Relaxed structures: Cs2CaCd2Te4

One point defect at a time was put into Cs2CaCd2Te4: Ca-on-Cd antisite; Te vacancy (3-fold site); Cd interstitial. The perfect cell has 36 atoms. Its lattice was held, and the atoms relaxed.

Cs2CaCd2Te4 (C2/m), relaxed in HSE06:
{"group": "C2/m", "cell": {"a": 17.594, "b": 4.662, "c": 9.018, "beta": 108.23}, "sites": [["Ca", "2a", 0, 0, 0], ["Cd", "4i", 0.1696, 0.5, 0.9759], ["Cs", "4i", 0.1256, 0, 0.5521], ["Te", "4i", 0.0155, 0.5, 0.7684], ["Te", "4i", 0.2031, 0, 0.1755]]}

A neutral Ca-on-Cd antisite in Cs2CaCd2Te4 (C2/m), 36-atom cell, relaxed in HSE06:
36
Lattice="5.9881 2.3311 8.5569 8.7971 -6.9934 -0.0119 2.809 9.3245 -8.5688" pbc="T T T"
Cd 8.558 4.666 -8.361
Te 10.67 4.662 -6.574
Cs 8.118 2.33 -4.729
Cs 8.124 6.997 -4.729
Cs 12.229 2.372 -3.859
Cs 3.455 4.65 -3.867
Te 9.711 -0.002 -1.991
Te 0.9 2.324 -1.978
Te 9.654 4.667 -1.949
Te 5.697 2.161 -1.603
Te 5.706 7.159 -1.61
Te 5.718 -2.366 -1.518
Te 14.481 4.701 -1.523
Cd 11.89 0.01 -0.274
Cd 3.075 2.307 -0.256
Cd 11.824 4.669 -0.205
Ca 8.805 -6.98 0.007
Ca 8.801 -2.341 0.005
Ca 8.879 2.283 0.045
Ca 5.776 4.659 0.076
Ca 8.877 7.038 0.051
Cd 5.739 -0.062 0.207
Cd 14.551 2.392 0.186
Te 11.826 -2.334 1.443
Te 3.075 0.006 1.503
Te 11.892 2.319 1.484
Te 11.884 7.005 1.502
Te 7.852 -0.019 1.992
Te 16.658 2.353 1.98
Te 7.973 4.659 2.034
Cs 14.126 0.011 3.856
Cs 5.325 2.316 3.873
Cs 9.432 -2.334 4.718
Cs 9.448 2.303 4.698
Te 6.91 0.004 6.592
Cd 9.057 0.01 8.348

A neutral Ca-on-Cd antisite in Cs2CaCd2Te4 (C2/m), 36-atom cell, relaxed in PBEsol (doubtful: it relaxed to a cell whose proportions differ from the given one's by over 8%):
36
Lattice="5.8389 2.2924 8.4034 8.5706 -6.8759 -0.007 2.732 9.1677 -8.4098" pbc="T T T"
Cd 8.34 4.591 -8.189
Te 10.432 4.586 -6.405
Cs 7.908 2.293 -4.679
Cs 7.912 6.877 -4.678
Cs 3.373 4.571 -3.752
Cs 11.9 2.346 -3.737
Te 9.43 -0.004 -1.992
Te 0.848 2.285 -1.986
Te 9.343 4.59 -1.942
Te 5.593 2.101 -1.6
Te 5.6 7.064 -1.606
Te 5.596 -2.328 -1.518
Te 14.128 4.623 -1.508
Cd 11.589 0.008 -0.274
Cd 3.002 2.271 -0.263
Cd 11.496 4.59 -0.201
Ca 8.573 -6.859 0.007
Ca 8.572 -2.303 0.006
Ca 8.64 2.231 0.045
Ca 5.652 4.581 0.054
Ca 8.637 6.931 0.054
Cd 5.593 -0.074 0.23
Cd 14.186 2.36 0.221
Te 11.512 -2.294 1.446
Te 2.964 0.008 1.507
Te 11.56 2.278 1.496
Te 11.554 6.888 1.51
Te 7.689 -0.027 2.007
Te 16.277 2.322 2.007
Te 7.795 4.58 2.037
Cs 13.771 0.01 3.752
Cs 5.188 2.279 3.763
Cs 9.186 -2.299 4.678
Cs 9.2 2.256 4.651
Te 6.691 0.005 6.431
Cd 8.817 0.011 8.188

A neutral Ca-on-Cd antisite in Cs2CaCd2Te4 (C2/m), 36-atom cell, relaxed in r2SCAN:
36
Lattice="5.9584 2.3279 8.5501 8.7649 -6.9835 -0.02 2.807 9.3118 -8.5704" pbc="T T T"
Cd 8.535 4.661 -8.36
Te 10.65 4.657 -6.578
Cs 8.092 2.328 -4.746
Cs 8.097 6.987 -4.746
Cs 12.189 2.374 -3.86
Cs 3.453 4.645 -3.858
Te 9.672 -0.001 -2.006
Te 0.894 2.321 -1.986
Te 9.612 4.661 -1.968
Te 5.691 2.155 -1.609
Te 5.7 7.152 -1.614
Te 5.706 -2.363 -1.528
Te 14.441 4.694 -1.537
Cd 11.848 0.011 -0.288
Cd 3.066 2.304 -0.263
Cd 11.78 4.663 -0.223
Ca 8.771 -6.969 -0.003
Ca 8.767 -2.338 -0.006
Ca 8.842 2.281 0.034
Ca 8.839 7.027 0.04
Ca 5.749 4.653 0.068
Cd 5.717 -0.065 0.211
Cd 14.499 2.391 0.186
Te 11.776 -2.33 1.439
Te 3.053 0.005 1.504
Te 11.839 2.317 1.479
Te 11.832 6.996 1.494
Te 7.833 -0.02 1.989
Te 16.611 2.351 1.974
Te 7.941 4.652 2.027
Cs 14.068 0.012 3.832
Cs 5.296 2.312 3.857
Cs 9.396 -2.332 4.719
Cs 9.408 2.294 4.696
Te 6.866 0.003 6.577
Cd 9.014 0.009 8.33

A neutral Te vacancy (3-fold site) in Cs2CaCd2Te4 (C2/m), 36-atom cell, relaxed in HSE06:
35
Lattice="5.9881 2.3311 8.5569 8.7971 -6.9934 -0.0119 2.809 9.3245 -8.5688" pbc="T T T"
Cd 8.525 4.654 -8.354
Cs 8.175 2.291 -4.77
Cs 8.102 7.012 -4.771
Cs 3.53 4.64 -3.917
Cs 12.307 2.283 -3.817
Te 9.778 4.626 -1.983
Te 9.837 -0.082 -1.929
Te 1.021 2.418 -1.913
Te 5.843 2.322 -1.614
Te 5.831 6.983 -1.591
Te 5.64 -2.324 -1.503
Te 14.543 4.666 -1.502
Cd 11.981 -0.504 -0.189
Cd 3.159 2.885 -0.16
Cd 11.885 4.545 -0.187
Ca 8.533 -2.312 -0.119
Cd 3.007 -2.24 -0.108
Ca 8.841 -6.934 0.008
Ca 8.78 2.304 -0.039
Ca 8.74 6.945 -0.046
Cd 14.555 2.257 0.149
Cd 5.693 0.103 0.164
Cd 5.443 4.64 0.213
Te 11.91 2.091 1.423
Te 3.088 0.243 1.458
Te 11.872 6.969 1.481
Te 16.697 2.334 1.934
Te 7.67 4.637 1.915
Te 7.877 -4.611 1.977
Te 7.848 -0.021 1.955
Cs 14.19 0.061 3.87
Cs 5.369 2.292 3.903
Cs 9.475 2.394 4.715
Cs 9.379 -2.324 4.807
Te 6.926 0.028 6.606

A neutral Te vacancy (3-fold site) in Cs2CaCd2Te4 (C2/m), 36-atom cell, relaxed in PBEsol (doubtful: it relaxed to a cell whose proportions differ from the given one's by over 8%):
35
Lattice="5.8389 2.2924 8.4034 8.5706 -6.8759 -0.007 2.732 9.1677 -8.4098" pbc="T T T"
Cd 8.323 4.581 -8.189
Te 10.453 4.628 -6.417
Cs 7.955 2.245 -4.713
Cs 7.892 6.898 -4.714
Cs 3.426 4.561 -3.801
Cs 11.99 2.246 -3.712
Te 9.487 4.552 -1.996
Te 9.545 -0.067 -1.937
Te 0.955 2.367 -1.925
Te 5.697 2.296 -1.591
Te 5.689 6.855 -1.578
Te 5.521 -2.279 -1.494
Te 14.196 4.587 -1.495
Cd 11.64 -0.514 -0.16
Cd 11.568 4.471 -0.194
Ca 8.359 -2.274 -0.088
Cd 3.053 2.829 -0.144
Ca 8.601 -6.826 0.005
Ca 8.563 2.275 -0.032
Ca 8.53 6.829 -0.037
Cd 5.573 0.094 0.178
Cd 14.189 2.218 0.162
Cd 5.292 4.569 0.231
Te 11.571 2.053 1.423
Te 2.988 0.248 1.455
Te 11.544 6.851 1.482
Te 16.306 2.29 1.949
Te 7.504 4.564 1.923
Te 7.701 -0.015 1.972
Cs 13.808 0.053 3.776
Cs 5.224 2.264 3.796
Cs 9.162 -2.283 4.741
Cs 9.228 2.355 4.665
Te 6.711 0.023 6.439
Cd 8.756 0.095 8.285

A neutral Te vacancy (3-fold site) in Cs2CaCd2Te4 (C2/m), 36-atom cell, relaxed in r2SCAN:
35
Lattice="5.9584 2.3279 8.5501 8.7649 -6.9835 -0.02 2.807 9.3118 -8.5704" pbc="T T T"
Cd 8.51 4.65 -8.355
Cs 8.145 2.285 -4.784
Cs 8.078 7.004 -4.784
Cs 3.518 4.63 -3.911
Cs 12.269 2.283 -3.827
Te 9.734 4.623 -2.006
Te 9.794 -0.076 -1.945
Te 1.012 2.409 -1.919
Te 5.823 2.326 -1.613
Te 5.809 6.968 -1.595
Te 5.634 -2.318 -1.511
Te 14.503 4.661 -1.519
Cd 11.934 -0.497 -0.195
Cd 3.148 2.865 -0.158
Cd 11.842 4.545 -0.212
Ca 8.519 -2.309 -0.121
Ca 8.711 6.935 -0.055
Ca 8.807 -6.931 -0.002
Ca 8.751 2.309 -0.047
Cd 14.502 2.252 0.14
Cd 5.683 0.102 0.165
Cd 5.379 4.637 0.239
Te 11.854 2.103 1.417
Te 3.074 0.232 1.461
Te 11.823 6.959 1.471
Te 16.644 2.328 1.926
Te 7.642 4.634 1.908
Te 7.864 -4.608 1.978
Te 7.838 -0.019 1.956
Cs 14.118 0.054 3.846
Cs 5.337 2.299 3.887
Cs 9.434 2.392 4.706
Cs 9.36 -2.32 4.789
Te 6.885 0.025 6.585
Cd 8.955 0.087 8.427

A neutral Cd interstitial in Cs2CaCd2Te4 (C2/m), 36-atom cell, relaxed in HSE06:
37
Lattice="5.9881 2.3311 8.5569 8.7971 -6.9934 -0.0119 2.809 9.3245 -8.5688" pbc="T T T"
Cd 8.473 4.667 -8.302
Te 10.671 4.667 -6.627
Cs 8.143 2.337 -4.752
Cs 8.092 6.986 -4.749
Cs 12.276 2.361 -3.843
Cs 3.488 4.657 -3.815
Te 9.717 0.012 -2.04
Te 0.957 2.313 -2.032
Te 9.698 4.658 -2.008
Te 5.736 2.323 -1.501
Te 5.724 7.006 -1.496
Te 5.655 -2.276 -1.427
Te 14.457 4.606 -1.431
Cd 11.833 -0.01 -0.25
Cd 3.063 2.345 -0.201
Cd 11.78 4.646 -0.178
Ca 8.824 -2.339 -0.058
Ca 8.785 2.324 -0.042
Ca 8.775 6.99 -0.034
Cd 5.741 4.661 0.202
Cd 5.728 0.029 0.26
Cd 14.545 2.302 0.26
Te 11.875 -2.315 1.454
Te 3.043 0.014 1.53
Te 11.85 2.309 1.498
Te 11.826 6.991 1.519
Te 7.943 -0.033 1.931
Te 16.759 2.364 1.943
Te 7.899 4.657 1.953
Cs 14.263 0.203 3.623
Cs 5.471 2.124 3.642
Cs 9.277 -2.339 4.645
Cs 9.493 2.312 4.717
Cd 12.759 -2.333 5.392
Te 6.889 0.006 6.565
Cd 8.969 0.016 8.393
Ca 14.774 -4.645 8.519

A neutral Cd interstitial in Cs2CaCd2Te4 (C2/m), 36-atom cell, relaxed in PBEsol (doubtful: it relaxed to a cell whose proportions differ from the given one's by over 8%):
37
Lattice="5.8389 2.2924 8.4034 8.5706 -6.8759 -0.007 2.732 9.1677 -8.4098" pbc="T T T"
Cd 8.267 4.585 -8.166
Te 10.426 4.585 -6.464
Cs 7.929 2.29 -4.704
Cs 7.887 6.871 -4.705
Cs 11.946 2.313 -3.727
Cs 3.405 4.585 -3.707
Te 9.428 0.007 -2.031
Te 0.9 2.283 -2.049
Te 9.394 4.575 -2.013
Te 5.54 -2.228 -1.45
Te 5.609 2.287 -1.491
Te 14.118 4.518 -1.455
Te 5.596 6.885 -1.485
Cd 11.517 -0.018 -0.233
Cd 2.971 2.317 -0.187
Cd 11.468 4.568 -0.198
Ca 8.595 -2.302 -0.05
Ca 8.56 2.285 -0.029
Ca 8.55 6.871 -0.027
Cd 5.602 4.583 0.226
Cd 5.59 0.031 0.276
Cd 14.189 2.264 0.278
Te 11.552 -2.271 1.509
Te 2.932 0.005 1.529
Te 11.521 2.279 1.501
Te 11.504 6.872 1.507
Te 7.786 -0.035 1.947
Te 16.385 2.328 1.958
Te 7.739 4.581 1.975
Cs 13.888 0.196 3.549
Cs 5.312 2.096 3.557
Cs 9.036 -2.306 4.611
Cs 9.243 2.279 4.671
Cd 12.441 -2.29 5.309
Te 6.669 0.007 6.398
Cd 8.734 0.014 8.219
Ca 14.403 -4.563 8.362

A neutral Cd interstitial in Cs2CaCd2Te4 (C2/m), 36-atom cell, relaxed in r2SCAN:
37
Lattice="5.9584 2.3279 8.5501 8.7649 -6.9835 -0.02 2.807 9.3118 -8.5704" pbc="T T T"
Cd 8.457 4.66 -8.311
Te 10.652 4.659 -6.631
Cs 8.112 2.33 -4.773
Cs 8.074 6.98 -4.769
Cs 12.235 2.355 -3.846
Cs 3.481 4.652 -3.812
Te 9.671 0.011 -2.053
Te 0.939 2.312 -2.042
Te 9.651 4.652 -2.027
Te 5.722 2.32 -1.511
Te 14.42 4.596 -1.458
Te 5.711 6.996 -1.506
Te 5.65 -2.27 -1.444
Cd 11.79 -0.011 -0.266
Cd 3.049 2.344 -0.211
Cd 11.738 4.64 -0.204
Ca 8.793 -2.332 -0.061
Ca 8.753 2.322 -0.048
Ca 8.744 6.98 -0.041
Cd 5.721 4.655 0.203
Cd 5.708 0.031 0.261
Cd 14.493 2.298 0.253
Te 11.824 -2.311 1.453
Te 3.019 0.011 1.526
Te 11.794 2.31 1.486
Te 11.78 6.981 1.503
Te 7.922 -0.03 1.934
Te 16.706 2.358 1.936
Te 7.875 4.652 1.957
Cs 14.186 0.195 3.614
Cs 5.424 2.13 3.638
Cs 9.259 -2.337 4.651
Cs 9.449 2.312 4.714
Cd 12.72 -2.329 5.41
Te 6.848 0.005 6.547
Cd 8.932 0.015 8.37
Ca 14.716 -4.643 8.505
